CaFe2ZrO6 (R3)

This crystal was derived from SrFe2ZrO6 (R32; itself made from LaAlO3 by substitution) by replacing Sr by Ca.

Method
VASP relaxed the cell in PBE, with PBE PAW potentials (O, Ca_sv, Fe, Zr_sv), a 520 eV cutoff, Gaussian smearing of 0.02 eV. A copy was also relaxed with the machine-learned potential CHGNet 0.3.0.

Computing times, on virtual CPUs of a shared server
Method | k-points | One run
PBE (VASP) | 6×6×6 | 4.1 min on 2 CPUs
CHGNet 0.3.0 | n/a | 1.5 s on 1 CPU
One run is the wall time to compute the 10-atom cell from scratch, at fixed geometry with those k-points, plus any analysis of its bands, orbitals and charges, which differs between methods.

To within 0.02 Å, the relaxed crystal has the higher symmetry R32. In a test of crystals so near a higher symmetry, about one in twenty had stopped over 1 meV per atom short of its minimum. Bulk CaFe2ZrO6 was computed with one antiparallel order, which can lower its symmetry. At its relaxed geometry under PBE, the parallel order ends about 205 meV per magnetic atom higher, and no other order was tried.

Structure
The crystal is trigonal (R3). Its primitive cell in extended XYZ format, in Å:
10
Lattice="2.729 1.5756 4.3914 -2.729 1.5756 4.3914 0 -3.1512 4.3914" pbc="T T T"
O -1.007 1.406 8.782
O 1.721 0.169 8.782
O -0.714 -1.575 8.782
O 1.132 1.958 6.585
O -2.261 0.001 6.585
O 1.13 -1.959 6.585
Fe 0 0 9.94
Fe 0 0 3.235
Ca 0 0 6.59
Zr 0 0 0.005

Ca has 3 O at 2.26 Å; Zr has 3 O at 2.01 Å; Fe has 6 O at 1.94 to 2.08 Å.

Properties
Band gap (eV): PBE gives 0.82
Formation energy (eV/atom): PBE gives −2.146
Volume per atom (Å³): PBE gives 11.33, CHGNet 0.3.0 gives 12.06
Bulk modulus (GPa): CHGNet 0.3.0 gives 122

In PBE the gap is direct; the valence edge is mainly Fe d and O p; the conduction edge is mainly Fe d.

Stability
At 0 K, CHGNet 0.3.0 finds no imaginary vibration in a supercell of 80 atoms.